Relaxed structures: Pt

Films of Pt with (110) faces were cut to different thicknesses. Each has the bulk's composition, and bare surfaces. The in-plane lattice was held at the bulk's, and all atoms relaxed.

The (110) surface of Pt (Fm-3m), 4.2 Å film, relaxed in PBE (VASP):
3
Lattice="2.806 0 0 0 3.9683 0 0 0 15.8055" pbc="T T F"
Pt 1.403 1.984 6.592
Pt 0 0 7.903
Pt 1.403 1.984 9.213

The (110) surface of Pt (Fm-3m), 5.6 Å film, relaxed in PBE (VASP):
4
Lattice="2.806 0 0 0 3.9683 0 0 0 17.2082" pbc="T T F"
Pt 1.403 1.984 6.618
Pt 0 0 7.775
Pt 1.403 1.984 9.433
Pt 0 0 10.59

The (110) surface of Pt (Fm-3m), 7.0 Å film, relaxed in PBE (VASP):
5
Lattice="2.806 0 0 0 3.9683 0 0 0 18.611" pbc="T T F"
Pt 1.403 1.984 6.646
Pt 0 0 7.805
Pt 1.403 1.984 9.305
Pt 0 0 10.805
Pt 1.403 1.984 11.965

The (110) surface of Pt (Fm-3m), 8.4 Å film, relaxed in PBE (VASP):
6
Lattice="2.806 0 0 0 3.9683 0 0 0 20.0137" pbc="T T F"
Pt 1.403 1.984 6.618
Pt 0 0 7.809
Pt 1.403 1.984 9.342
Pt 0 0 10.672
Pt 1.403 1.984 12.205
Pt 0 0 13.396
